Tetragonal La5SnTe4 from first principles

The starting structure is a calculated one from the Open Quantum Materials Database.

The geometry is from r2SCAN (our DFT code, 500 eV cutoff) under symmetry constraints. Single-point runs followed with the hybrid HSE06 (our DFT code). Values from PBEsol (our DFT code) and the machine-learned potential MACE-MPA-0 follow a separate relaxation.

Computing times, on virtual CPUs of a shared AMD EPYC server
Method | k-points | One run
r2SCAN (our DFT code) | 6×6×6 | 2 min on 1 CPU
r2SCAN (VASP) | 6×6×6 | not given
PBEsol (our DFT code) | 6×6×6 | 72 s on 1 CPU
r2SCAN+SOC (our DFT code) | 6×6×6 | 2.3 min on 6 CPUs
mBEEF (VASP) | 6×6×6 | not given
HSE06 (our DFT code) | 6×6×6 | 96 s on 12 CPUs
HSE03 (our DFT code) | 6×6×6 | 73 s on 12 CPUs
MACE-MPA-0 | n/a | under 1 s on 1 CPU
One run is the wall time to compute the 10-atom cell from scratch, at fixed geometry with those k-points, plus any analysis of its bands, orbitals and charges, which differs between methods.

HSE06 tends to make a metal's bands too wide and its moments too large, so a GGA is often nearer to measurement. The density of states is a broadened average over interpolated bands, and can be 20% or more from the value at the Fermi level itself.

The crystal is tetragonal, I4/m (No. 87), with a = 10.325 Å, c = 6.512 Å. Its sites are Sn 2b (0, 0, 1/2); Te 8h (0.3016, 0.0982, 0); La 2a (0, 0, 0), 8h (0.2064, 0.4010, 0).

Formation energy (eV/atom): r2SCAN gives −1.707, PBEsol gives −1.471, MACE-MPA-0 gives −1.490
Volume per atom (Å³): r2SCAN gives 34.71, PBEsol gives 33.00, MACE-MPA-0 gives 34.46
Bulk modulus (GPa): PBEsol gives 59, MACE-MPA-0 gives 51
Density of states at E_F (states/eV per atom): r2SCAN gives 0.56, HSE06 gives 0.47, PBEsol gives 0.57
Shear modulus (GPa): PBEsol gives 28, MACE-MPA-0 gives 24
Debye temperature from elasticity (K): PBEsol gives 214, MACE-MPA-0 gives 197
Highest phonon at Γ (cm⁻¹): PBEsol gives 153, MACE-MPA-0 gives 131

It has no band gap in r2SCAN. It has none in HSE06 or HSE03 either.

At 0 K, PBEsol finds no imaginary vibration at the zone centre.